Relaxed structures: Sr2BiTaO6

In Sr2BiTaO6, every Sr atom was replaced by Ca, Ba or Pb. Each began in the structure of Sr2BiTaO6, and the atoms and the lattice relaxed within its symmetry.

Sr2BiTaO6 (P4/mmm), unstable to distortion according to a learned potential, relaxed in r2SCAN (VASP):
{"group": "P4/mmm", "cell": {"a": 4.243, "c": 8.495}, "sites": [["Bi", "1c", 0.5, 0.5, 0], ["O", "2e", 0, 0.5, 0.5], ["O", "2f", 0, 0.5, 0], ["O", "2h", 0.5, 0.5, 0.2742], ["Sr", "2g", 0, 0, 0.2446], ["Ta", "1d", 0.5, 0.5, 0.5]]}

Ca2BiTaO6 (P4/mmm), unstable to distortion according to a learned potential, relaxed in r2SCAN (VASP):
{"group": "P4/mmm", "cell": {"a": 4.212, "c": 8.41}, "sites": [["Bi", "1c", 0.5, 0.5, 0], ["Ca", "2g", 0, 0, 0.2413], ["O", "2e", 0, 0.5, 0.5], ["O", "2f", 0, 0.5, 0], ["O", "2h", 0.5, 0.5, 0.2723], ["Ta", "1d", 0.5, 0.5, 0.5]]}

Pb2BiTaO6 (P4/mmm), unstable to distortion according to a learned potential, relaxed in r2SCAN (VASP):
{"group": "P4/mmm", "cell": {"a": 4.236, "c": 8.504}, "sites": [["Bi", "1c", 0.5, 0.5, 0], ["O", "2e", 0, 0.5, 0.5], ["O", "2f", 0, 0.5, 0], ["O", "2h", 0.5, 0.5, 0.2735], ["Pb", "2g", 0, 0, 0.2429], ["Ta", "1d", 0.5, 0.5, 0.5]]}

Ba2BiTaO6 (P4/mmm), held on the lattice of Sr2BiTaO6, relaxed in r2SCAN (VASP):
{"group": "P4/mmm", "cell": {"a": 4.243, "c": 8.495}, "sites": [["Ba", "2g", 0, 0, 0.2473], ["Bi", "1c", 0.5, 0.5, 0], ["O", "2e", 0, 0.5, 0.5], ["O", "2f", 0, 0.5, 0], ["O", "2h", 0.5, 0.5, 0.2747], ["Ta", "1d", 0.5, 0.5, 0.5]]}

Ba2BiTaO6 (P4/mmm), held on the lattice of Sr2BiTaO6, relaxed in PBE (VASP):
{"group": "P4/mmm", "cell": {"a": 4.277, "c": 8.566}, "sites": [["Ba", "2g", 0, 0, 0.2471], ["Bi", "1c", 0.5, 0.5, 0], ["O", "2e", 0, 0.5, 0.5], ["O", "2f", 0, 0.5, 0], ["O", "2h", 0.5, 0.5, 0.2753], ["Ta", "1d", 0.5, 0.5, 0.5]]}
